Relaxed structures: PtCoO2

Films of PtCoO2 with (11-20) faces were cut to different thicknesses. Each has the bulk's composition, and bare surfaces. Indices refer to the conventional cell of the ordered crystal (R-3m). The in-plane lattice was held at the bulk's, and all atoms relaxed.

The (11-20) surface of PtCoO2 (R-3m), 4.2 Å film, relaxed in PBEsol (VASP):
12
Lattice="6.129 0.0008 0 -1.2866 4.6892 0 0 0 15.8077" pbc="T T F"
O 0.885 0.563 6.514
O 4.601 1.782 6.514
Pt 2.743 1.172 6.628
Co -0.965 3.517 6.598
Co -0.322 1.172 7.904
O 0.235 2.935 7.904
Pt 2.1 3.517 7.904
O 3.965 4.099 7.904
Pt 2.743 1.172 9.18
Co -0.965 3.517 9.21
O 0.885 0.563 9.293
O 4.601 1.782 9.293

The (11-20) surface of PtCoO2 (R-3m), 5.6 Å film, relaxed in PBEsol (VASP):
16
Lattice="6.129 0.0008 0 -1.2866 4.6892 0 0 0 17.2115" pbc="T T F"
O 0.885 0.573 6.512
O 4.601 1.772 6.512
Co -0.965 3.517 6.572
Pt 2.743 1.172 6.66
Co -0.322 1.172 7.827
Pt 2.1 3.517 7.821
O 0.2 2.967 7.891
O 3.999 4.067 7.891
O 0.843 0.622 9.32
O 4.643 1.722 9.32
Pt 2.743 1.172 9.39
Co -0.965 3.517 9.384
Co -0.322 1.172 10.639
Pt 2.1 3.517 10.551
O 0.242 2.917 10.7
O 3.957 4.116 10.7

The (11-20) surface of PtCoO2 (R-3m), 7.0 Å film, relaxed in PBEsol (VASP):
20
Lattice="6.129 0.0008 0 -1.2866 4.6892 0 0 0 18.6153" pbc="T T F"
O 0.884 0.575 6.513
O 4.602 1.769 6.513
Co -0.965 3.517 6.559
Pt 2.743 1.172 6.692
Co -0.322 1.172 7.833
O 0.199 2.97 7.899
Pt 2.1 3.517 7.888
O 4.001 4.064 7.899
O 0.815 0.645 9.308
Pt 2.743 1.172 9.308
O 4.671 1.7 9.308
Co -0.965 3.517 9.308
O 0.199 2.97 10.716
Pt 2.1 3.517 10.728
O 4.001 4.064 10.716
Co -0.322 1.172 10.782
Pt 2.743 1.172 11.923
O 0.884 0.575 12.102
O 4.602 1.769 12.102
Co -0.965 3.517 12.056

The (11-20) surface of PtCoO2 (R-3m), 8.4 Å film, relaxed in PBEsol (VASP):
24
Lattice="6.129 0.0008 0 -1.2866 4.6892 0 0 0 20.0191" pbc="T T F"
O 0.885 0.575 6.509
O 4.601 1.77 6.509
Co -0.965 3.517 6.556
Pt 2.743 1.172 6.694
Co -0.322 1.172 7.821
O 0.199 2.969 7.897
Pt 2.1 3.517 7.896
O 4 4.065 7.897
O 0.819 0.646 9.31
O 4.667 1.699 9.31
Co -0.965 3.517 9.308
Pt 2.743 1.172 9.358
Co -0.322 1.172 10.711
O 0.176 2.99 10.709
Pt 2.1 3.517 10.662
O 4.024 4.044 10.709
O 0.842 0.625 12.122
Pt 2.743 1.172 12.123
O 4.644 1.72 12.122
Co -0.965 3.517 12.198
Pt 2.1 3.517 13.325
Co -0.322 1.172 13.463
O 0.241 2.919 13.51
O 3.958 4.115 13.51
